Relaxed structures: Hf4ZnN3

In Hf4ZnN3, one N atom in 18 (site 2 of 2) was replaced by C or F. All runs used one cell of 48 atoms, in which the atoms and the lattice relaxed.

Hf4ZnN3 (P63/mmc), relaxed in r2SCAN:
{"group": "P6_3/mmc", "cell": {"a": 3.208, "c": 24.285}, "sites": [["Hf", "4e", 0, 0, 0.1592], ["Hf", "4f", "1/3", "2/3", 0.0556], ["N", "2a", 0, 0, 0], ["N", "4f", "1/3", "2/3", 0.6069], ["Zn", "2c", "1/3", "2/3", 0.25]]}

Hf4ZnN3 (P63/mmc), relaxed in PBEsol:
{"group": "P6_3/mmc", "cell": {"a": 3.191, "c": 24.124}, "sites": [["Hf", "4e", 0, 0, 0.1589], ["Hf", "4f", "1/3", "2/3", 0.5553], ["N", "2a", 0, 0, 0], ["N", "4f", "1/3", "2/3", 0.1076], ["Zn", "2d", "1/3", "2/3", 0.75]]}

C substituting for N (site 2 of 2) in Hf4ZnN3 (P63/mmc), 1 in 18, relaxed in r2SCAN:
{"group": "P31m", "cell": {"a": 5.56, "c": 24.336}, "sites": [["C", "1a", 0, 0, 0.6079], ["Hf", "1a", 0, 0, 0.0558], ["Hf", "1a", 0, 0, 0.4437], ["Hf", "2b", "1/3", "2/3", 0.0557], ["Hf", "2b", "1/3", "2/3", 0.4442], ["Hf", "3c", 0, 0.3297, 0.5553], ["Hf", "3c", 0, 0.3331, 0.9448], ["Hf", "3c", 0, 0.6659, 0.6593], ["Hf", "3c", 0, 0.6666, 0.159], ["Hf", "3c", 0, 0.6667, 0.3403], ["Hf", "3c", 0, 0.6668, 0.8415], ["N", "1a", 0, 0, 0.8936], ["N", "2b", "1/3", "2/3", 0.6068], ["N", "2b", "1/3", "2/3", 0.8937], ["N", "3c", 0, 0.3333, 0.1069], ["N", "3c", 0, 0.3336, 0.3929], ["N", "3c", 0, 0.6667, 0.0002], ["N", "3c", 0, 0.6672, 0.4989], ["Zn", "1a", 0, 0, 0.2497], ["Zn", "2b", "1/3", "2/3", 0.2497], ["Zn", "3c", 0, 0.3332, 0.7507]]}

C substituting for N (site 2 of 2) in Hf4ZnN3 (P63/mmc), 1 in 18, relaxed in PBEsol:
{"group": "P31m", "cell": {"a": 5.531, "c": 24.173}, "sites": [["C", "1a", 0, 0, 0.6081], ["Hf", "1a", 0, 0, 0.0556], ["Hf", "1a", 0, 0, 0.4439], ["Hf", "2b", "1/3", "2/3", 0.0555], ["Hf", "2b", "1/3", "2/3", 0.4443], ["Hf", "3c", 0, 0.3308, 0.5548], ["Hf", "3c", 0, 0.3332, 0.9452], ["Hf", "3c", 0, 0.6655, 0.659], ["Hf", "3c", 0, 0.6666, 0.1588], ["Hf", "3c", 0, 0.6667, 0.8418], ["Hf", "3c", 0, 0.6667, 0.3405], ["N", "1a", 0, 0, 0.893], ["N", "2b", "1/3", "2/3", 0.6073], ["N", "2b", "1/3", "2/3", 0.8931], ["N", "3c", 0, 0.3333, 0.1077], ["N", "3c", 0, 0.3335, 0.392], ["N", "3c", 0, 0.6667, 0.0003], ["N", "3c", 0, 0.6673, 0.4989], ["Zn", "1a", 0, 0, 0.2497], ["Zn", "2b", "1/3", "2/3", 0.2497], ["Zn", "3c", 0, 0.3327, 0.7507]]}

F substituting for N (site 2 of 2) in Hf4ZnN3 (P63/mmc), 1 in 18, relaxed in r2SCAN:
{"group": "P31m", "cell": {"a": 5.573, "c": 24.327}, "sites": [["F", "1a", 0, 0, 0.5951], ["Hf", "1a", 0, 0, 0.0563], ["Hf", "1a", 0, 0, 0.445], ["Hf", "2b", "1/3", "2/3", 0.0565], ["Hf", "2b", "1/3", "2/3", 0.4423], ["Hf", "3c", 0, 0.3338, 0.9457], ["Hf", "3c", 0, 0.3663, 0.5517], ["Hf", "3c", 0, 0.6408, 0.6618], ["Hf", "3c", 0, 0.6657, 0.842], ["Hf", "3c", 0, 0.6664, 0.3404], ["Hf", "3c", 0, 0.6669, 0.1595], ["N", "1a", 0, 0, 0.8945], ["N", "2b", "1/3", "2/3", 0.607], ["N", "2b", "1/3", "2/3", 0.8948], ["N", "3c", 0, 0.3311, 0.3915], ["N", "3c", 0, 0.3333, 0.1076], ["N", "3c", 0, 0.6668, 0.0009], ["N", "3c", 0, 0.6742, 0.5], ["Zn", "1a", 0, 0, 0.2501], ["Zn", "2b", "1/3", "2/3", 0.2499], ["Zn", "3c", 0, 0.3272, 0.7517]]}

F substituting for N (site 2 of 2) in Hf4ZnN3 (P63/mmc), 1 in 18, relaxed in PBEsol:
{"group": "P31m", "cell": {"a": 5.544, "c": 24.147}, "sites": [["F", "1a", 0, 0, 0.5973], ["Hf", "1a", 0, 0, 0.0559], ["Hf", "1a", 0, 0, 0.4451], ["Hf", "2b", "1/3", "2/3", 0.0561], ["Hf", "2b", "1/3", "2/3", 0.4427], ["Hf", "3c", 0, 0.3338, 0.9458], ["Hf", "3c", 0, 0.365, 0.5518], ["Hf", "3c", 0, 0.6426, 0.6616], ["Hf", "3c", 0, 0.6658, 0.8421], ["Hf", "3c", 0, 0.6664, 0.3407], ["Hf", "3c", 0, 0.6669, 0.1592], ["N", "1a", 0, 0, 0.8936], ["N", "2b", "1/3", "2/3", 0.6074], ["N", "2b", "1/3", "2/3", 0.8939], ["N", "3c", 0, 0.3313, 0.391], ["N", "3c", 0, 0.3333, 0.1082], ["N", "3c", 0, 0.6668, 0.0008], ["N", "3c", 0, 0.6741, 0.5001], ["Zn", "1a", 0, 0, 0.25], ["Zn", "2b", "1/3", "2/3", 0.2499], ["Zn", "3c", 0, 0.3276, 0.7515]]}
